Relaxed structures: LaO2

Films of LaO2 with (010) faces were cut to different thicknesses. Each has the bulk's composition, and bare surfaces. The in-plane lattice was held at the bulk's, and all atoms relaxed.

LaO2 (C2/m), relaxed in r2SCAN+rVV10+SOC:
{"group": "C2/m", "cell": {"a": 6.791, "b": 4.116, "c": 6.646, "beta": 97.71}, "sites": [["La", "4i", 0.2003, 0, 0.2317], ["O", "4i", 0.073, 0.5, 0.4265], ["O", "4i", 0.1535, 0, 0.8609]]}

The (010) surface of LaO2 (C2/m), 4.1 Å film, relaxed in HSE06:
12
Lattice="6.6864 -0.018 0 -0.9328 6.7388 0 0 0 15.0473" pbc="T T F"
O 2.79 0.467 6.527
O 2.963 6.254 6.527
O 0.527 2.394 6.576
O 5.227 4.327 6.576
La 4.875 2 6.709
La 0.878 4.721 6.709
La 1.345 1.351 8.338
La 4.409 5.37 8.338
O 5.693 0.957 8.471
O 3.43 2.884 8.52
O 2.324 3.837 8.52
O 0.06 5.764 8.471

The (010) surface of LaO2 (C2/m), 4.1 Å film, relaxed in PBEsol:
12
Lattice="6.6101 0.0002 0 -0.9039 6.6892 0 0 0 15.0473" pbc="T T F"
O 2.742 0.476 6.524
O 2.964 6.213 6.524
O 0.535 2.37 6.574
O 5.172 4.32 6.574
La 4.818 2 6.694
La 0.888 4.689 6.694
La 1.34 1.345 8.354
La 4.366 5.345 8.354
O 5.623 0.975 8.473
O 3.416 2.869 8.523
O 2.29 3.821 8.523
O 0.083 5.714 8.473

The (010) surface of LaO2 (C2/m), 4.1 Å film, relaxed in r2SCAN:
12
Lattice="6.6832 -0.0058 0 -0.92 6.7482 0 0 0 15.0473" pbc="T T F"
O 2.778 0.479 6.518
O 2.986 6.263 6.518
O 0.54 2.393 6.572
O 5.223 4.35 6.572
La 4.873 2.009 6.691
La 0.891 4.733 6.691
La 1.351 1.359 8.356
La 4.413 5.384 8.356
O 5.683 0.976 8.475
O 3.446 2.889 8.529
O 2.318 3.853 8.529
O 0.08 5.767 8.475

The (010) surface of LaO2 (C2/m), 6.1 Å film, relaxed in HSE06:
18
Lattice="6.6864 -0.018 0 -0.9328 6.7388 0 0 0 17.0945" pbc="T T F"
O 2.809 0.492 6.558
La 4.928 2.023 6.599
O 0.529 2.432 6.588
O 5.225 4.289 6.588
La 0.826 4.698 6.599
O 2.944 6.229 6.558
O 5.603 1.054 8.547
La 1.407 1.359 8.547
O 3.426 2.882 8.547
O 2.328 3.839 8.547
La 4.347 5.362 8.547
O 0.15 5.667 8.547
O 2.809 0.492 10.537
La 4.928 2.023 10.496
O 0.529 2.432 10.506
O 5.225 4.289 10.506
La 0.826 4.698 10.496
O 2.944 6.229 10.537

The (010) surface of LaO2 (C2/m), 6.1 Å film, relaxed in PBEsol:
18
Lattice="6.6101 0.0002 0 -0.9039 6.6892 0 0 0 17.0945" pbc="T T F"
O 2.758 0.496 6.556
La 4.866 2.02 6.595
O 0.533 2.405 6.587
O 5.173 4.284 6.587
La 0.84 4.669 6.595
O 2.948 6.193 6.556
O 5.536 1.069 8.547
La 1.396 1.351 8.547
O 3.413 2.863 8.547
O 2.294 3.826 8.547
La 4.311 5.339 8.547
O 0.171 5.62 8.547
O 2.758 0.496 10.538
La 4.866 2.02 10.499
O 0.533 2.405 10.507
O 5.173 4.284 10.507
La 0.84 4.669 10.499
O 2.948 6.193 10.538

The (010) surface of LaO2 (C2/m), 6.1 Å film, relaxed in r2SCAN:
18
Lattice="6.6832 -0.0058 0 -0.92 6.7482 0 0 0 17.0945" pbc="T T F"
O 2.794 0.499 6.545
O 2.969 6.243 6.545
La 4.923 2.033 6.582
O 0.537 2.43 6.574
O 5.226 4.312 6.574
La 0.84 4.71 6.582
O 5.595 1.073 8.547
La 1.411 1.363 8.547
O 3.443 2.886 8.547
O 2.321 3.857 8.547
La 4.352 5.379 8.547
O 0.168 5.67 8.547
O 2.794 0.499 10.549
La 4.923 2.033 10.513
O 0.537 2.43 10.52
O 5.226 4.312 10.52
La 0.84 4.71 10.513
O 2.969 6.243 10.549

The (010) surface of LaO2 (C2/m), 8.2 Å film, relaxed in HSE06:
24
Lattice="6.6864 -0.018 0 -0.9328 6.7388 0 0 0 19.1418" pbc="T T F"
O 2.797 0.477 6.533
O 2.956 6.243 6.533
La 4.907 2.013 6.637
O 0.516 2.416 6.584
O 5.237 4.304 6.584
La 0.847 4.707 6.637
O 5.605 1.031 8.547
La 1.373 1.353 8.458
O 3.42 2.875 8.537
O 2.333 3.846 8.537
La 4.381 5.368 8.458
O 0.149 5.69 8.547
O 2.8 0.477 10.605
O 0.615 2.32 10.595
O 5.139 4.401 10.595
O 2.954 6.244 10.605
La 4.847 1.999 10.683
La 0.906 4.722 10.683
La 1.313 1.338 12.505
La 4.441 5.383 12.505
O 5.704 0.935 12.558
O 3.423 2.874 12.609
O 2.331 3.847 12.609
O 0.05 5.786 12.558

The (010) surface of LaO2 (C2/m), 8.2 Å film, relaxed in PBEsol:
24
Lattice="6.6101 0.0002 0 -0.9039 6.6892 0 0 0 19.1418" pbc="T T F"
O 2.75 0.485 6.535
O 2.957 6.204 6.535
La 4.85 2.011 6.631
O 0.523 2.391 6.584
O 5.183 4.298 6.584
La 0.857 4.678 6.631
O 5.54 1.047 8.549
La 1.367 1.344 8.469
O 3.408 2.859 8.543
O 2.298 3.831 8.543
La 4.34 5.345 8.469
O 0.167 5.642 8.549
O 2.75 0.486 10.599
O 0.619 2.298 10.593
O 5.088 4.392 10.593
O 2.956 6.203 10.599
La 4.792 2.001 10.673
La 0.915 4.689 10.673
La 1.309 1.334 12.511
La 4.398 5.356 12.511
O 5.635 0.954 12.558
O 3.409 2.86 12.607
O 2.298 3.83 12.607
O 0.071 5.736 12.558

The (010) surface of LaO2 (C2/m), 8.2 Å film, relaxed in r2SCAN:
24
Lattice="6.6832 -0.0058 0 -0.92 6.7482 0 0 0 19.1418" pbc="T T F"
O 2.785 0.488 6.515
O 2.978 6.254 6.515
La 4.904 2.024 6.611
O 0.528 2.417 6.565
O 5.235 4.326 6.565
La 0.859 4.718 6.611
O 5.599 1.05 8.538
La 1.38 1.356 8.459
O 3.438 2.88 8.538
O 2.325 3.862 8.538
La 4.383 5.387 8.459
O 0.164 5.692 8.538
O 2.785 0.488 10.604
O 0.624 2.318 10.603
O 5.139 4.424 10.603
O 2.978 6.255 10.604
La 4.843 2.012 10.683
La 0.92 4.73 10.683
La 1.319 1.344 12.531
La 4.444 5.398 12.531
O 5.695 0.951 12.577
O 3.438 2.88 12.627
O 2.325 3.862 12.627
O 0.068 5.791 12.577

The (010) surface of LaO2 (C2/m), 10.2 Å film, relaxed in HSE06:
30
Lattice="6.6864 -0.018 0 -0.9328 6.7388 0 0 0 21.1891" pbc="T T F"
O 2.802 0.483 6.541
O 2.952 6.238 6.541
La 4.916 2.014 6.617
O 0.523 2.424 6.585
O 5.231 4.297 6.585
La 0.837 4.707 6.617
O 5.613 1.035 8.536
La 1.383 1.357 8.489
O 3.422 2.878 8.528
O 2.331 3.843 8.528
La 4.371 5.363 8.489
O 0.141 5.686 8.536
O 2.805 0.485 10.595
La 4.882 2.013 10.595
O 0.605 2.346 10.595
O 5.148 4.375 10.595
La 0.872 4.708 10.595
O 2.948 6.236 10.595
O 5.613 1.035 12.653
La 1.383 1.357 12.7
O 3.422 2.878 12.661
O 2.331 3.843 12.661
La 4.371 5.363 12.7
O 0.141 5.686 12.653
O 2.802 0.483 14.648
La 4.916 2.014 14.572
O 0.523 2.424 14.604
O 5.231 4.297 14.604
La 0.837 4.707 14.572
O 2.952 6.238 14.648

The (010) surface of LaO2 (C2/m), 10.2 Å film, relaxed in PBEsol:
30
Lattice="6.6101 0.0002 0 -0.9039 6.6892 0 0 0 21.1891" pbc="T T F"
O 2.752 0.489 6.544
O 2.954 6.2 6.544
La 4.857 2.012 6.614
O 0.528 2.398 6.587
O 5.178 4.291 6.587
La 0.849 4.678 6.614
O 5.546 1.05 8.54
La 1.375 1.348 8.497
O 3.409 2.861 8.534
O 2.297 3.828 8.534
La 4.331 5.341 8.497
O 0.16 5.64 8.54
O 2.754 0.493 10.595
La 4.822 2.015 10.595
O 0.607 2.322 10.595
O 5.099 4.367 10.595
La 0.884 4.675 10.595
O 2.952 6.197 10.595
O 5.546 1.05 12.649
O 0.16 5.64 12.649
La 1.375 1.348 12.692
O 3.409 2.861 12.655
O 2.297 3.828 12.655
La 4.331 5.341 12.692
O 2.752 0.489 14.645
La 4.857 2.012 14.575
O 0.528 2.398 14.602
O 5.178 4.291 14.602
La 0.849 4.678 14.575
O 2.954 6.2 14.645

The (010) surface of LaO2 (C2/m), 10.2 Å film, relaxed in r2SCAN:
30
Lattice="6.6832 -0.0058 0 -0.92 6.7482 0 0 0 21.1891" pbc="T T F"
O 2.788 0.492 6.517
O 2.975 6.25 6.517
La 4.913 2.024 6.586
O 0.533 2.423 6.559
O 5.23 4.319 6.559
La 0.85 4.718 6.586
O 5.605 1.053 8.523
La 1.389 1.36 8.48
O 3.439 2.883 8.521
O 2.324 3.86 8.521
La 4.374 5.382 8.48
O 0.158 5.69 8.523
O 2.79 0.495 10.595
La 4.876 2.027 10.595
O 0.613 2.344 10.595
O 5.15 4.398 10.595
La 0.887 4.716 10.595
O 2.973 6.247 10.595
O 5.605 1.053 12.666
La 1.389 1.36 12.709
O 3.439 2.883 12.668
O 2.324 3.86 12.668
La 4.374 5.382 12.709
O 0.158 5.69 12.666
La 4.913 2.024 14.603
O 0.533 2.423 14.63
O 5.23 4.319 14.63
La 0.85 4.718 14.603
O 2.788 0.492 14.672
O 2.975 6.25 14.672

The (010) surface of LaO2 (C2/m), 10.2 Å film, relaxed in r2SCAN+rVV10+SOC:
30
Lattice="6.6469 -0.0011 0 -0.9103 6.7279 0 0 0 21.1891" pbc="T T F"
O 2.768 0.493 6.519
O 2.969 6.234 6.519
La 4.883 2.021 6.586
O 0.537 2.413 6.56
O 5.199 4.314 6.56
La 0.854 4.705 6.586
O 5.572 1.056 8.526
La 1.383 1.355 8.486
O 3.427 2.876 8.526
O 2.31 3.85 8.526
La 4.353 5.372 8.486
O 0.165 5.671 8.526
O 2.77 0.495 10.595
La 4.846 2.026 10.595
O 0.614 2.334 10.595
O 5.123 4.393 10.595
La 0.891 4.7 10.595
O 2.967 6.232 10.595
O 5.572 1.056 12.663
La 1.383 1.355 12.703
O 3.427 2.876 12.663
O 2.31 3.85 12.663
La 4.353 5.372 12.703
O 0.165 5.671 12.663
La 4.883 2.021 14.603
O 0.537 2.413 14.629
O 5.199 4.314 14.629
La 0.854 4.705 14.603
O 2.768 0.493 14.67
O 2.969 6.234 14.67
